Relaxed structures: LiNbO3

In LiNbO3, one Nb atom in 8 was replaced by Se or Y. All runs used one cell of 40 atoms, in which the atoms and the lattice relaxed.

Se substituting for Nb in LiNbO3 (R-3), 1 in 8, spin-polarized, relaxed in HSE06:
{"group": "R3", "cell": {"a": 10.372, "c": 14.387}, "sites": [["Li", "3a", 0, 0, 0.1583], ["Li", "3a", 0, 0, 0.8564], ["Li", "9b", 0.0072, 0.4974, 0.8606], ["Li", "9b", 0.1551, 0.8213, 0.4764], ["Nb", "3a", 0, 0, 0.6425], ["Nb", "9b", 0.0004, 0.4914, 0.3551], ["Nb", "9b", 0.0004, 0.5095, 0.6429], ["O", "9b", 0.0025, 0.6878, 0.0737], ["O", "9b", 0.0108, 0.1572, 0.7424], ["O", "9b", 0.0147, 0.202, 0.0797], ["O", "9b", 0.0205, 0.3515, 0.5914], ["O", "9b", 0.0281, 0.852, 0.5887], ["O", "9b", 0.1575, 0.6783, 0.5893], ["O", "9b", 0.1583, 0.0193, 0.4093], ["O", "9b", 0.1668, 0.1558, 0.2513], ["Se", "3a", 0, 0, 0.3604]]}

Se substituting for Nb in LiNbO3 (R-3), 1 in 8, spin-polarized, relaxed in PBEsol:
{"group": "R3", "cell": {"a": 10.36, "c": 14.239}, "sites": [["Li", "3a", 0, 0, 0.1537], ["Li", "3a", 0, 0, 0.8557], ["Li", "9b", 0.0024, 0.4991, 0.8593], ["Li", "9b", 0.0036, 0.508, 0.1424], ["Nb", "3a", 0, 0, 0.643], ["Nb", "9b", 0.0004, 0.4949, 0.3556], ["Nb", "9b", 0.1612, 0.8278, 0.9768], ["O", "9b", 0.0054, 0.6883, 0.0763], ["O", "9b", 0.0108, 0.1565, 0.7437], ["O", "9b", 0.014, 0.2004, 0.0806], ["O", "9b", 0.0216, 0.3494, 0.5896], ["O", "9b", 0.0254, 0.8488, 0.5884], ["O", "9b", 0.1571, 0.6775, 0.5894], ["O", "9b", 0.161, 0.0188, 0.41], ["O", "9b", 0.164, 0.1537, 0.2514], ["Se", "3a", 0, 0, 0.3568]]}

Se substituting for Nb in LiNbO3 (R-3), 1 in 8, spin-polarized, relaxed in r2SCAN:
{"group": "R3", "cell": {"a": 10.388, "c": 14.309}, "sites": [["Li", "3a", 0, 0, 0.1569], ["Li", "3a", 0, 0, 0.8555], ["Li", "9b", 0.0033, 0.4981, 0.8594], ["Li", "9b", 0.1578, 0.8244, 0.4767], ["Nb", "3a", 0, 0, 0.642], ["Nb", "9b", 0.0001, 0.5082, 0.642], ["Nb", "9b", 0.0002, 0.4925, 0.3561], ["O", "9b", 0.0042, 0.6874, 0.0748], ["O", "9b", 0.0102, 0.1568, 0.7436], ["O", "9b", 0.0146, 0.2006, 0.0806], ["O", "9b", 0.0203, 0.3496, 0.5905], ["O", "9b", 0.0261, 0.8498, 0.5882], ["O", "9b", 0.1583, 0.6782, 0.5887], ["O", "9b", 0.1592, 0.0186, 0.4109], ["O", "9b", 0.1666, 0.1562, 0.2499], ["Se", "3a", 0, 0, 0.3614]]}

Y substituting for Nb in LiNbO3 (R-3), 1 in 8, relaxed in HSE06 (doubtful: this method may have relaxed the cell to another structure than the given one):
40
Lattice="-5.4886 -3.2218 5.3168 0.2688 -5.5937 -4.4865 5.3656 -3.4635 5.0357" pbc="T T T"
Li 0.355 -5.381 -2.729
O 0.613 -4.611 -0.856
O 1.06 -7.366 -0.391
O -1.644 -6.135 -0.441
Nb 0.016 -3.012 -0.05
Nb -2.736 -7.47 0.48
Nb 2.758 -7.311 0.54
Nb -0.012 -6.033 0.644
O 1.708 -2.854 1.232
O 4.604 -7.487 1.326
O -0.779 -1.611 1.411
O -0.466 -4.409 1.538
O -3.604 -5.951 1.615
O 1.882 -6.017 1.561
O -0.873 -7.235 1.734
O 2.428 -8.814 1.946
O -3.194 -8.728 1.935
Li 2.908 -4.371 2.044
Li 0.141 -8.823 2.563
Li -2.257 -4.883 2.643
Li 0.33 -3.005 2.758
Li -2.738 -7.894 3.734
Li 2.65 -8.109 3.795
O 2.659 -3.767 3.977
O 1.441 -4.533 4.145
O -2.36 -3.42 4.096
O 0.677 -8.146 4.284
O -2.023 -6.069 4.265
O 3.587 -6.303 4.433
O -4.6 -4.912 4.368
O 1.017 -10.828 4.644
O -1.785 -9.433 4.696
Y 0.037 -6.184 4.972
Nb -2.721 -4.834 5.575
Nb 0.092 -9.236 5.776
Nb 2.855 -4.885 5.78
O -1.064 -4.763 6.343
O 1.716 -6.069 6.515
O -0.598 -7.714 6.613
Li 0.592 -6.879 8.051

Y substituting for Nb in LiNbO3 (R-3), 1 in 8, relaxed in PBEsol (doubtful: this method may have relaxed the cell to another structure than the given one):
40
Lattice="-5.2909 -3.0094 4.9013 0.1375 -5.84 -4.6354 5.3928 -3.2269 4.8751" pbc="T T T"
Li 0.266 -5.67 -2.75
O 0.663 -4.568 -1.029
O 0.984 -7.32 -0.762
O -1.594 -6.092 -0.801
Nb 0.101 -2.976 -0.203
Nb -2.689 -7.507 -0.007
Nb 2.661 -7.349 0.168
Nb -0.044 -6.006 0.434
O 4.45 -7.547 1.127
O 1.681 -2.878 1.131
O -3.559 -6.101 1.276
O 1.801 -6.109 1.339
O -0.534 -4.4 1.319
O -0.749 -1.612 1.31
O -3.161 -8.831 1.384
O -0.946 -7.278 1.425
O 2.261 -8.91 1.509
Li 2.794 -4.441 1.927
Li 0.237 -8.987 2.235
Li -2.449 -4.653 2.251
Li -0.01 -2.85 2.76
Li -2.478 -7.58 2.999
Li 2.76 -7.888 3.212
O 2.761 -3.452 3.713
O 0.853 -7.944 3.815
O -1.828 -5.812 3.8
O -4.286 -4.628 3.833
O 1.544 -4.256 3.75
O -1.961 -3.13 3.783
O 1.089 -10.601 3.984
O -1.589 -9.224 4.014
O 3.706 -5.949 4.04
Y 0.215 -6 4.454
Nb -2.473 -4.62 5.183
Nb 0.177 -9.04 5.27
Nb 2.938 -4.67 5.461
O -0.823 -4.675 6.001
O -0.533 -7.525 6.086
O 1.83 -5.972 6.097
Li 0.488 -6.367 7.521

Y substituting for Nb in LiNbO3 (R-3), 1 in 8, relaxed in r2SCAN (doubtful: this method may have relaxed the cell to another structure than the given one):
40
Lattice="-5.3062 -3.0198 4.9074 0.1417 -5.859 -4.6364 5.4077 -3.2424 4.8778" pbc="T T T"
Li 0.267 -5.687 -2.748
O 0.671 -4.583 -1.028
O 0.992 -7.344 -0.756
O -1.6 -6.121 -0.792
Nb 0.103 -2.989 -0.216
Nb -2.706 -7.541 -0.012
Nb 2.67 -7.373 0.169
Nb -0.049 -6.032 0.446
O 4.464 -7.56 1.14
O 1.689 -2.887 1.133
O -3.569 -6.118 1.278
O 1.809 -6.137 1.348
O -0.531 -4.426 1.33
O -0.755 -1.615 1.309
O -3.169 -8.859 1.389
O -0.933 -7.306 1.441
O 2.272 -8.949 1.515
Li 2.781 -4.46 1.943
Li 0.255 -9.017 2.237
Li -2.46 -4.665 2.259
Li 0.015 -2.846 2.75
Li -2.499 -7.612 3.013
Li 2.776 -7.923 3.22
O 1.576 -4.265 3.737
O 2.807 -3.459 3.718
O 0.86 -7.982 3.824
O -1.846 -5.832 3.808
O -4.311 -4.646 3.834
O -1.972 -3.144 3.788
O 1.093 -10.652 3.987
O -1.602 -9.253 4.026
O 3.718 -5.994 4.046
Y 0.216 -6.022 4.423
Nb -2.474 -4.64 5.2
Nb 0.178 -9.064 5.29
Nb 2.945 -4.69 5.469
O -0.818 -4.685 5.999
O -0.538 -7.552 6.095
O 1.833 -5.993 6.09
Li 0.474 -6.395 7.515
